Crystal record: Fe3Pd4Si (I4/mmm)

Fe3Pd4Si was built from Fe3Co4Si (I4/mmm) by replacing Co by Ir, then replacing Ir by Pd.

We optimised the atoms and lattice with plane-wave r2SCAN in our DFT code, keeping the symmetry. For comparison we relaxed it with the hybrid HSE06 (our DFT code) and PBEsol (our DFT code).

Computing times, on virtual CPUs of a shared AMD EPYC server
Method | k-points | One run
r2SCAN (our DFT code) | 8×8×3 | 2.5 min on 2 CPUs
r2SCAN (VASP) | 8×8×3 | not given
PBEsol (our DFT code) | 8×8×3 | 1.7 min on 1 CPU
OFR2 (VASP) | 8×8×3 | not given
r2SCAN (our DFT code, second run) | 8×8×3 | 72 s on 2 CPUs
HSE06 (our DFT code) | 8×8×3 | 73 s on 16 CPUs
HISS (our DFT code) | 8×8×3 | 3.7 min on 16 CPUs
PBEsol+DMFT (w2dynamics) | 10×10×10 | not given
One run is the wall time to compute the 16-atom cell from scratch, at fixed geometry with those k-points, plus any analysis of its bands, orbitals and charges, which differs between methods. DMFT's k-points and times are for primitive cells, which can have fewer atoms, and one run covers its bands and all the iterations of its loop.

r2SCAN tends to overstate a metal's moments. HSE06 tends to make a metal's bands too wide and its moments too large, so a GGA is often nearer to measurement. The density of states is a broadened average over interpolated bands, and can be 20% or more from the value at the Fermi level itself. Bulk Fe3Pd4Si was computed with one antiparallel order, which can lower its symmetry. At its relaxed geometry under PBEsol, the parallel order ends about 80 meV per magnetic atom lower, so the moment, gap and stability given are not the ground state's. A review of the runs doubts the density of states and formation energy from r2SCAN (our DFT code) and r2SCAN (our DFT code, second run), as the run may have ended in a false, metastable or unconverged electronic or spin state.

The crystal is tetragonal (I4/mmm). Its 16-atom cell in extended XYZ format, in Å:
16
Lattice="0 -3.8583 0 3.8583 0 0 0 0 14.7145" pbc="T T T"
Si 1.929 -1.929 0
Si 0 0 7.357
Fe 0 0 0
Fe 1.929 -1.929 11.044
Fe 0 0 11.027
Fe 1.929 -1.929 7.357
Fe 0 0 3.687
Fe 1.929 -1.929 3.67
Pd 1.929 0 9.157
Pd 0 -1.929 12.915
Pd 0 -1.929 9.157
Pd 1.929 0 12.915
Pd 0 -1.929 1.799
Pd 1.929 0 5.558
Pd 1.929 0 1.799
Pd 0 -1.929 5.558

Method | Formation energy (eV/atom) | Volume per atom (Å³) | Density of states within 0.4 eV of E_F (states/eV per atom)
r2SCAN | −0.146 | 13.69 | 0.76
HSE06 | −0.442 | 14.25 | 0.26
PBEsol | −0.138 | 13.17 | 1.11

It has no band gap in r2SCAN, and the states at the Fermi level are mainly Fe d. It has none in HSE06 or HISS either. With 11×11×4 k-points in place of 8×8×3, r2SCAN gives a density of states within 0.4 eV of E_F of 0.68 states/eV per atom. Dynamical mean-field theory (PBEsol+DMFT in w2dynamics; U = 6.6 eV and J = 0.82 eV on Fe d; U = 5.1 eV and J = 0.7 eV on Pd d) describes the paramagnet at 600 K. Such results depend on U and J. The paramagnet is a bad metal, in which d electrons of Fe scatter too strongly to form quasiparticles, so it has no mass enhancement. It has unscreened d moments of up to 2.8 μB.

At 0 K, the machine-learned potential PET-OMat-S finds it unstable, with imaginary vibration in a supercell of 64 atoms (down to 55i cm⁻¹).